Relaxed structures: Cd4MnTe5

One point defect at a time was put into Cd4MnTe5: Te vacancy (next to 4 Cd); Cd-on-Te antisite (next to 4 Cd). The perfect cell has 30 atoms. Its lattice was held, and the atoms relaxed.

Cd4MnTe5 (I-4), spin-polarized, relaxed in PBEsol (VASP):
{"group": "I-4", "cell": {"a": 10.172, "c": 6.434}, "sites": [["Cd", "8g", 0.1004, 0.7976, 0.7509], ["Mn", "2c", 0, 0.5, 0.25], ["Te", "2b", 0, 0, 0.5], ["Te", "8g", 0.096, 0.3068, 0.0108]]}

A neutral Te vacancy (next to 4 Cd) in Cd4MnTe5 (I-4), 30-atom cell, spin-polarized, relaxed in PBEsol (VASP):
29
Lattice="0 10.1723 0 10.1723 0 0 5.0862 -5.0862 -9.6503" pbc="T T T"
Te 14.435 -2.127 -9.559
Te 10.236 -0.027 -9.642
Te 8.228 -4.153 -9.543
Te 12.381 4.164 -9.529
Cd 8.036 0.836 -8.091
Mn 10.269 5.018 -8.091
Cd 12.402 -0.901 -8.031
Cd 4.575 3.617 -7.773
Cd 5.994 -3.798 -7.7
Te 11.162 -3.059 -6.552
Te 9.106 3.065 -6.616
Te 6.918 -1.249 -6.454
Te 13.414 1.271 -6.457
Cd 6.756 4.238 -5.421
Mn 5.084 0.031 -4.918
Cd 11.158 2.057 -4.922
Cd 9.075 -2.082 -4.828
Cd 2.583 6.364 -4.422
Te 6.064 2.102 -3.479
Te 10.176 -0.007 -3.258
Te 8.104 5.894 -3.313
Te 4.226 8.252 -3.237
Te 1.889 4.054 -3.071
Cd 8.085 1.148 -1.687
Cd 4.115 2.99 -1.619
Mn 10.024 5.02 -1.551
Cd 2.075 9.129 -1.597
Cd 6.286 7.149 -1.535
Te 0.91 7.048 -0.065

A neutral Cd-on-Te antisite (next to 4 Cd) in Cd4MnTe5 (I-4), 30-atom cell, spin-polarized, relaxed in PBEsol (VASP):
{"group": "I-4", "cell": {"a": 10.172, "c": 19.301}, "sites": [["Cd", "2b", 0, 0, 0.5], ["Cd", "8g", 0.094, 0.8038, 0.5924], ["Cd", "8g", 0.0987, 0.7965, 0.9197], ["Cd", "8g", 0.0999, 0.7958, 0.2474], ["Mn", "2d", 0, 0.5, 0.75], ["Mn", "4f", 0, 0.5, 0.0793], ["Te", "4e", 0, 0, 0.1646], ["Te", "8g", 0.0896, 0.3106, 0.3377], ["Te", "8g", 0.1032, 0.3098, 0.6737], ["Te", "8g", 0.1062, 0.3106, 0.0008]]}
